Computed properties of Si6SnC2Ge3 (Fmm2)

Si6SnC2Ge3 was modelled from Si2CGe (Fmm2; itself made from Si by substitution) by replacing 33.3% of the C by Sn in an ordered pattern.

r2SCAN: meta-GGA DFT (our DFT code), gave the structure
HSE06: hybrid DFT (our DFT code), relaxed for itself
PBEsol: plane-wave DFT (our DFT code), relaxed for itself
MACE-MPA-0: machine-learned potential, relaxed for itself

Computing times, on virtual CPUs of a shared AMD EPYC server
Method | k-points | One run
r2SCAN (our DFT code) | 6×6×6 | 1.7 min on 1 CPU
r2SCAN (VASP) | 6×6×6 | not given
PBEsol (our DFT code) | 6×6×6 | 66 s on 1 CPU
MS-PBEl (VASP) | 6×6×6 | not given
HSE06 (our DFT code) | 6×6×6 | 69 s on 6 CPUs
HSE12s (our DFT code) | 6×6×6 | 71 s on 6 CPUs
MACE-MPA-0 | n/a | under 1 s on 1 CPU
One run is the wall time to compute the 12-atom cell from scratch, at fixed geometry with those k-points, plus any analysis of its bands, orbitals and charges, which differs between methods.

The formation energy's elemental references include diamond-cubic C.

data_Si6SnC2Ge3
_symmetry_space_group_name_H-M 'Fmm2'
_symmetry_Int_Tables_number 42
_cell_length_a 9.133
_cell_length_b 11.165
_cell_length_c 8.769
_cell_angle_alpha 90
_cell_angle_beta 90
_cell_angle_gamma 90
loop_
_atom_site_label
_atom_site_fract_x
_atom_site_fract_y
_atom_site_fract_z
Sn1 0 0 0.4819
C1 0 0.1525 0.002
Si1 0.2982 0 0.1871
Si2 0.1639 0.1733 0.1402
Ge1 0 0.2124 0.3503
Ge2 0 0 0.8787

Property | r2SCAN | HSE06 | PBEsol | MACE-MPA-0
Band gap (eV) | 0.32 | 0.68 | 0.04 | n/a
Formation energy (eV/atom) | 0.303 | 0.317 | 0.287 | 0.318
Volume per atom (Å³) | 18.63 | 18.54 | 18.47 | 18.48
Bulk modulus (GPa) | n/a | 100 | 94 | 68
Harmonic-mean electron mass (m_e) | 0.212 | 0.235 | n/a | n/a
Harmonic-mean hole mass (m_e) | 0.34 | 0.39 | n/a | n/a

In r2SCAN the gap is direct in this ordered cell. r2SCAN in our DFT code has no result, as its electronic state failed the program's own checks.

At 0 K, r2SCAN finds no imaginary vibration at the zone centre, though MACE-MPA-0 finds a vibration that is very soft or unstable. In r2SCAN it is unstable against its elements.